Relaxed structures: TiO2

Films of TiO2 with (110) faces were cut to different thicknesses. Each has the bulk's composition, and bare surfaces. The in-plane lattice was held at the bulk's, and all atoms relaxed.

The (110) surface of TiO2 (I41/amd), 4.0 Å film, relaxed in PBE (GPAW):
9
Lattice="5.5485 -0.0041 0 -2.6076 4.7091 0 0 0 15.689" pbc="T T F"
O 2.58 1.58 6.432
O 0.361 3.125 6.432
Ti -1.304 2.355 6.67
O -0.481 1.272 7.844
Ti 1.47 2.352 7.844
O 3.422 3.433 7.844
Ti 0 0 9.019
O 1.537 1.002 9.257
O 1.404 3.703 9.257

The (110) surface of TiO2 (I41/amd), 5.4 Å film, relaxed in PBE (GPAW):
12
Lattice="5.5485 -0.0041 0 -2.6076 4.7091 0 0 0 17.0334" pbc="T T F"
O 2.65 1.594 6.316
O 0.29 3.111 6.316
Ti -1.304 2.355 6.893
Ti 1.47 2.352 7.527
O -0.314 1.315 7.975
O 3.255 3.39 7.975
O 1.784 1.038 9.059
O 1.157 3.667 9.059
Ti 0 0 9.506
Ti 2.774 -0.002 10.141
O 4.368 0.754 10.717
O -1.428 3.951 10.717

The (110) surface of TiO2 (I41/amd), 6.7 Å film, relaxed in PBE (GPAW):
15
Lattice="5.5485 -0.0041 0 -2.6076 4.7091 0 0 0 18.3779" pbc="T T F"
O 2.601 1.558 6.371
O 0.34 3.147 6.371
Ti -1.304 2.355 6.744
Ti 1.47 2.352 7.668
O -0.335 1.303 7.832
O 3.276 3.402 7.832
Ti 0 0 9.189
O 1.727 0.956 9.189
O 1.214 3.749 9.189
O 4.622 0.971 10.546
O -1.681 3.734 10.546
Ti 2.774 -0.002 10.71
Ti -1.304 2.355 11.634
O 2.7 1.378 12.007
O 0.24 3.327 12.007
